Relaxed structures: Ru2Si

One point defect at a time was put into Ru2Si: Ru-on-Si antisite; Ru vacancy (12-fold site). The perfect cell has 36 atoms. Its lattice was held, and the atoms relaxed.

Ru2Si (C2/m), relaxed in r2SCAN:
{"group": "C2/m", "cell": {"a": 10.111, "b": 2.833, "c": 5.632, "beta": 105.67}, "sites": [["Ru", "4i", 0.028, 0, 0.272], ["Ru", "4i", 0.1913, 0.5, 0.6474], ["Si", "4i", 0.1451, 0.5, 0.0437]]}

A neutral Ru-on-Si antisite in Ru2Si (C2/m), 36-atom cell, relaxed in r2SCAN:
36
Lattice="-3.5428 4.2497 -5.4168 3.5428 4.2497 5.4168 6.5685 4.2497 -5.433" pbc="T T T"
Ru 2.894 8.499 -9.38
Ru 3.979 7.022 -7.423
Ru 3.979 9.977 -7.423
Ru 1.655 5.675 -6.879
Si 5.17 5.728 -5.663
Si 0.108 7.095 -5.665
Si 5.17 11.27 -5.663
Ru 4.988 8.499 -5.609
Si 2.934 4.25 -5.181
Si 2.922 7.114 -5.198
Ru 6.459 7.101 -3.965
Ru 6.459 9.898 -3.965
Ru 1.389 5.684 -3.95
Ru 1.393 8.499 -3.944
Ru 4.101 2.835 -3.51
Ru -0.934 4.25 -3.516
Ru 4.101 5.664 -3.51
Ru 4.117 8.499 -3.37
Ru 2.47 4.25 -1.924
Ru 2.467 7.087 -1.897
Ru 7.534 8.499 -1.914
Ru 2.467 9.911 -1.897
Ru 0.143 2.823 -1.521
Ru 5.191 4.25 -1.484
Ru 0.143 5.677 -1.521
Ru 5.198 7.074 -1.462
Si 3.651 5.654 -0.248
Si 3.668 8.499 -0.233
Si 1.41 1.406 0.243
Si 1.359 4.25 0.193
Si 6.465 5.635 0.219
Si 1.41 7.093 0.243
Ru 4.931 7.065 1.467
Ru 2.59 2.842 1.897
Ru 2.59 5.657 1.897
Ru 3.667 4.25 3.962

A neutral Ru-on-Si antisite in Ru2Si (C2/m), 36-atom cell, relaxed in PBEsol:
36
Lattice="-3.5381 4.2307 -5.41 3.5381 4.2307 5.41 6.5481 4.2307 -5.4186" pbc="T T T"
Ru 2.879 8.461 -9.358
Ru 3.96 7.007 -7.408
Ru 3.96 9.916 -7.408
Ru 1.647 5.653 -6.871
Si 5.153 5.708 -5.651
Si 0.1 7.064 -5.655
Si 5.153 11.215 -5.651
Ru 4.99 8.461 -5.596
Si 2.926 4.231 -5.167
Si 2.918 7.091 -5.184
Ru 1.384 5.66 -3.936
Ru 6.433 7.073 -3.935
Ru 1.382 8.461 -3.927
Ru 6.433 9.849 -3.935
Ru 4.09 2.818 -3.494
Ru -0.932 4.231 -3.511
Ru 4.09 5.643 -3.494
Ru 4.109 8.461 -3.358
Ru 2.459 4.231 -1.929
Ru 2.456 7.054 -1.897
Ru 7.513 8.461 -1.906
Ru 2.456 9.869 -1.897
Ru 0.144 2.811 -1.533
Ru 5.174 4.231 -1.489
Ru 0.144 5.65 -1.533
Ru 5.185 7.039 -1.461
Si 3.639 5.628 -0.245
Si 3.659 8.461 -0.235
Si 1.403 1.404 0.244
Si 1.348 4.231 0.192
Si 6.457 5.601 0.226
Si 1.403 7.057 0.244
Ru 4.922 7.032 1.474
Ru 2.584 2.832 1.902
Ru 2.584 5.629 1.902
Ru 3.658 4.231 3.947

A neutral Ru vacancy (12-fold site) in Ru2Si (C2/m), 36-atom cell, relaxed in r2SCAN:
35
Lattice="-3.5428 4.2497 -5.4168 3.5428 4.2497 5.4168 6.5685 4.2497 -5.433" pbc="T T T"
Ru 2.881 8.499 -9.394
Ru 3.987 7.082 -7.369
Ru 3.987 9.916 -7.369
Ru 1.651 5.682 -6.914
Si 5.175 5.677 -5.676
Si 5.18 8.499 -5.72
Si 5.175 11.322 -5.676
Si 0.105 7.086 -5.637
Si 2.914 4.25 -5.171
Si 2.912 7.097 -5.217
Ru 1.386 5.687 -3.969
Ru 6.415 7.092 -3.94
Ru 1.38 8.499 -3.938
Ru 6.415 9.906 -3.94
Ru 4.082 2.81 -3.512
Ru 4.082 5.69 -3.512
Ru 4.112 8.499 -3.526
Ru 2.456 4.25 -1.939
Ru 2.494 7.099 -1.87
Ru 7.513 8.499 -1.909
Ru 2.494 9.9 -1.87
Ru 0.154 2.821 -1.489
Ru 5.181 4.25 -1.507
Ru 0.154 5.679 -1.489
Ru 5.194 7.067 -1.498
Si 3.647 5.663 -0.22
Si 3.744 8.499 -0.175
Si 1.376 4.25 0.208
Si 6.455 5.652 0.2
Si 1.367 1.438 0.272
Si 1.367 7.062 0.272
Ru 4.929 7.062 1.448
Ru 2.569 2.885 1.913
Ru 2.569 5.614 1.913
Ru 3.684 4.25 3.931

A neutral Ru vacancy (12-fold site) in Ru2Si (C2/m), 36-atom cell, relaxed in PBEsol:
35
Lattice="-3.5381 4.2307 -5.41 3.5381 4.2307 5.41 6.5481 4.2307 -5.4186" pbc="T T T"
Ru 2.858 8.461 -9.364
Ru 3.969 7.053 -7.364
Ru 3.969 9.869 -7.364
Ru 1.637 5.653 -6.906
Si 5.157 5.654 -5.667
Si 5.165 8.461 -5.706
Si 5.157 11.269 -5.667
Si 0.101 7.056 -5.63
Si 2.903 4.231 -5.161
Si 2.901 7.064 -5.206
Ru 1.379 5.659 -3.949
Ru 6.398 7.059 -3.921
Ru 1.375 8.461 -3.919
Ru 6.398 9.864 -3.921
Ru 4.071 2.796 -3.501
Ru 4.071 5.665 -3.501
Ru 4.101 8.461 -3.511
Ru 2.446 4.231 -1.94
Ru 2.483 7.065 -1.874
Ru 7.491 8.461 -1.91
Ru 2.483 9.857 -1.874
Ru 0.153 2.808 -1.497
Ru 5.169 4.231 -1.509
Ru 0.153 5.653 -1.497
Ru 5.175 7.039 -1.496
Si 3.639 5.636 -0.22
Si 3.714 8.461 -0.16
Si 1.374 4.231 0.21
Si 6.439 5.628 0.204
Si 1.377 1.418 0.283
Si 1.377 7.043 0.283
Ru 4.917 7.033 1.461
Ru 2.569 2.871 1.916
Ru 2.569 5.59 1.916
Ru 3.677 4.231 3.92
